Relaxed structures: Cu4SnSiS6

In Cu4SnSiS6, every Cu atom was replaced by Li or Ag. Each began in the structure of Cu4SnSiS6, and the atoms and the lattice relaxed within its symmetry.

Li4SnSiS6 (Cm), relaxed in r2SCAN:
{"group": "Cm", "cell": {"a": 6.794, "b": 11.685, "c": 6.792, "beta": 112.96}, "sites": [["Li", "4b", 0.0019, 0.1733, 0.5025], ["Li", "4b", 0.4983, 0.1641, 0.9972], ["S", "2a", 0.3392, 0.5, 0.6183], ["S", "2a", 0.3808, 0, 0.1626], ["S", "4b", 0.3729, 0.3276, 0.1249], ["S", "4b", 0.385, 0.1495, 0.6162], ["Si", "2a", 0.4849, 0, 0.5166], ["Sn", "2a", 0.4788, 0.5, 0.021]]}

Li4SnSiS6 (Cm), relaxed in PBEsol:
{"group": "Cm", "cell": {"a": 6.756, "b": 11.603, "c": 6.758, "beta": 113.03}, "sites": [["Li", "4b", 0.0021, 0.1726, 0.5036], ["Li", "4b", 0.4976, 0.1636, 0.9962], ["S", "2a", 0.3411, 0.5, 0.6171], ["S", "2a", 0.3823, 0, 0.161], ["S", "4b", 0.372, 0.326, 0.1262], ["S", "4b", 0.3846, 0.1509, 0.6162], ["Si", "2a", 0.4855, 0, 0.5162], ["Sn", "2a", 0.4783, 0.5, 0.0216]]}

Ag4SnSiS6 (Cm), relaxed in PBEsol:
{"group": "Cm", "cell": {"a": 6.977, "b": 11.74, "c": 7.006, "beta": 112.96}, "sites": [["Ag", "4b", 0.4968, 0.3341, 0.5056], ["Ag", "4b", 0.4987, 0.152, 0.9946], ["S", "2a", 0.3337, 0.5, 0.6212], ["S", "2a", 0.3779, 0, 0.1721], ["S", "4b", 0.3803, 0.3256, 0.1223], ["S", "4b", 0.3854, 0.1505, 0.6127], ["Si", "2a", 0.4861, 0, 0.5167], ["Sn", "2a", 0.4798, 0.5, 0.0198]]}
